Relaxed structures: Te

The outermost plane of Te on both faces of a (0001) film of Te was replaced by S or Se. The film has 6 atoms in its cell. They relaxed, at the in-plane lattice that an earlier step gave it.

A (0001) film of Te, about 12 Å thick, relaxed in PBEsol (VASP):
6
Lattice="4.3174 0 0 -2.1587 3.7389 0 0 0 22.9549" pbc="T T F"
Te 2.878 0 6.715
Te 0.719 1.247 8.463
Te -1.439 2.493 10.23
Te 2.879 0 12.725
Te 0.72 1.246 14.492
Te -1.439 2.493 16.24

A (0001) film of Te, about 12 Å thick, with S for the outermost Te, relaxed in PBEsol (VASP):
6
Lattice="4.3174 0 0 -2.1587 3.7389 0 0 0 22.514" pbc="T T F"
S 2.876 0.001 6.926
Te 0.717 1.248 8.146
Te 2.876 2.494 9.909
Te 0.722 3.738 12.605
Te 0.722 1.245 14.368
S -1.437 2.491 15.588

A (0001) film of Te, about 12 Å thick, with Se for the outermost Te, relaxed in PBEsol (VASP):
6
Lattice="4.3174 0 0 -2.1587 3.7389 0 0 0 22.514" pbc="T T F"
Se 2.877 0.001 6.722
Te 0.717 1.248 8.161
Te 2.876 2.494 9.927
Te 0.722 3.738 12.587
Te 0.722 1.245 14.353
Se -1.437 2.492 15.792
